Mg6SSe5 (R3)

This crystal was built from Cd6SSe5 (R3; itself made from CdSe by substitution) by replacing Cd by Mg.

Method
Our DFT code relaxed the cell in r2SCAN, with our DFT code's soft PAW datasets, plane waves to 500 eV, Gaussian smearing of 0.02 eV. That geometry also served for the hybrid PBE0 (VASP). A copy was also relaxed with PBEsol (our DFT code).

Computing times, on virtual CPUs of a shared Intel Xeon (Granite Rapids) server
Method | k-points | One run
r2SCAN (our DFT code) | 4×4×4 | 2.5 min on 1 CPU
PBEsol (our DFT code) | 4×4×4 | 1.8 min on 1 CPU
r2SCAN+D3(BJ) (our DFT code) | 4×4×4 | 54 s on 1 CPU
PBE0 (VASP) | 2×2×2 | not given
One run is the wall time to compute the 12-atom cell from scratch, at fixed geometry with those k-points, plus any analysis of its bands, orbitals and charges, which differs between methods.

The formation energy's elemental references include the S8 molecule.

Structure
The crystal is trigonal (R3). Its primitive cell in POSCAR format:
Mg6SSe5
1.0
0 4.1893 -6.7518
3.6281 -2.0947 -6.7518
-3.6281 -2.0947 -6.7518
S Se Mg
1 5 6
Direct
0.8745 0.8745 0.8745
0.3741 0.0382 0.711
0.0382 0.711 0.3741
0.5387 0.5387 0.5387
0.711 0.3741 0.0382
0.2086 0.2086 0.2086
0.5115 0.1564 0.8376
0.6653 0.6653 0.6653
0.1564 0.8376 0.5115
0.3357 0.3357 0.3357
0.8376 0.5115 0.1564
0.9967 0.9967 0.9967

Stability
At 0 K, PBEsol finds no imaginary vibration at the zone centre.

Properties
Property | Method and value
Band gap (eV) | r2SCAN gives 3.42, PBE0 gives 4.44, PBEsol gives 2.59
Formation energy (eV/atom) | r2SCAN gives −1.503, PBEsol gives −1.252
Volume per atom (Å³) | r2SCAN gives 25.66, PBEsol gives 25.51
Mean static permittivity | PBEsol gives 7.3
Bulk modulus (GPa) | r2SCAN gives 51, PBEsol gives 49

In r2SCAN the gap is direct; the valence edge is mainly Se p; the conduction edge is mainly Mg s and Se s.